Ti5MoSi2 (P-4m2)

Ti5MoSi2 was built from V5MoSi2 (P-4m2) by replacing V by Ti.

How was it computed?
Structure relaxed by PBEsol in the program GPAW. Also run on that structure: r2SCAN (VASP). Relaxed separately: the machine-learned potential PET-OMat-S.

Computing times, on virtual CPUs of a shared Intel Xeon server
Method | k-points | One run
PBEsol (GPAW) | 8×8×8 | 4 min on 4 CPUs
r2SCAN (VASP) | 8×8×8 | not given
PET-OMat-S | n/a | under 1 s on 1 CPU
PBEsol+DMFT (w2dynamics) | 8×8×8 | not given
One run is the wall time to compute the 8-atom cell from scratch, at fixed geometry with those k-points, plus any analysis of its bands, orbitals and charges, which differs between methods. DMFT's k-points and times are for primitive cells, which can have fewer atoms, and one run covers its bands and all the iterations of its loop.

Optical values are for the mean permittivity over polarisations, from direct transitions, broadened by 0.1 eV or more, and lack excitons, local fields and phonons. They have a k-mesh of their own (12×12×12), which can leave them a few per cent off. Free electrons have Gaussian fillings of 0.2 eV here, and an assumed damping of 0.1 eV. In tests on known metals, the reflectance of orange or red light was typically 5 points off, but up to 30 in coloured ones such as copper and gold. In tests on known crystals, the index and extinction at 193 nm were typically 0.1 off, and at times 0.6. The density of states is a broadened average over interpolated bands, and can be 20% or more from the value at the Fermi level itself.

Where are the atoms?
data_Ti5MoSi2
_symmetry_space_group_name_H-M 'P-4m2'
_symmetry_Int_Tables_number 115
_cell_length_a 4.907
_cell_length_b 4.907
_cell_length_c 4.934
_cell_angle_alpha 90
_cell_angle_beta 90
_cell_angle_gamma 90
loop_
_atom_site_label
_atom_site_fract_x
_atom_site_fract_y
_atom_site_fract_z
Si1 0.5 0 0.2525
Ti1 0 0 0
Ti2 0.2488 0.5 0.255
Mo1 0 0 0.5

What does the calculation predict?
Property | PBEsol | PET-OMat-S | r2SCAN
Formation energy (eV/atom) | −0.510 | −0.481 | n/a
Volume per atom (Å³) | 14.85 | 15.30 | n/a
Reflectance at 589 nm (%) | 55.9 | n/a | 58.1
Refractive index at 589 nm | 2.81 | n/a | 3.06
Extinction coefficient at 193 nm | 2.19 | n/a | 2.10
Bulk modulus (GPa) | n/a | 141 | n/a
Density of states at E_F (states/eV per atom) | 1.37 | n/a | 1.26

It has no band gap in PBEsol, and the states at the Fermi level are mainly Ti d. Dynamical mean-field theory (PBEsol+DMFT in w2dynamics; U = 3.2 eV and J = 0.53 eV on Mo d; U = 3.7 eV and J = 0.57 eV on Ti d) describes the paramagnet at 600 K. Such results depend on U and J. The paramagnet is a Fermi liquid. It has a mass enhancement of 1.2 and no large unscreened d moment.

What is known of its stability?
At 0 K, PET-OMat-S finds no imaginary vibration in a supercell of 64 atoms.